Relaxed structures: ZrSi2O6

Shear strain was applied to ZrSi2O6 between [001] and [100]. The strain is the decrease of the right angle between them, in hundredths of a radian. Indices refer to the conventional cell of the ordered crystal (C222). Only the atoms relaxed in the strained cells.

ZrSi2O6 (C222), +1.5% shear strain between [001] and [100], relaxed in PBE (VASP):
{"group": "C2", "cell": {"a": 5.211, "b": 9.974, "c": 6.042, "beta": 90.86}, "sites": [["O", "2b", 0, 0.2203, 0.5], ["O", "2b", 0, 0.7734, 0.5], ["O", "4c", 0.1997, 0.3834, 0.1948], ["O", "4c", 0.2109, 0.6195, 0.8159], ["Si", "4c", 0.2467, 0.2491, 0.3447], ["Zr", "2a", 0, 0.5022, 0]]}

ZrSi2O6 (C222), +3% shear strain between [001] and [100], relaxed in PBE (VASP):
{"group": "C2", "cell": {"a": 5.211, "b": 9.974, "c": 6.043, "beta": 91.72}, "sites": [["O", "2b", 0, 0.2172, 0.5], ["O", "2b", 0, 0.7705, 0.5], ["O", "4c", 0.1938, 0.3846, 0.2], ["O", "4c", 0.2158, 0.6211, 0.821], ["Si", "4c", 0.2435, 0.2483, 0.3446], ["Zr", "2a", 0, 0.5044, 0]]}

ZrSi2O6 (C222), +4.5% shear strain between [001] and [100], relaxed in PBE (VASP):
{"group": "C2", "cell": {"a": 5.212, "b": 9.974, "c": 6.044, "beta": 92.58}, "sites": [["O", "2b", 0, 0.2141, 0.5], ["O", "2b", 0, 0.7679, 0.5], ["O", "4c", 0.1877, 0.3857, 0.2049], ["O", "4c", 0.2202, 0.6226, 0.8258], ["Si", "4c", 0.2404, 0.2474, 0.3446], ["Zr", "2a", 0, 0.5065, 0]]}
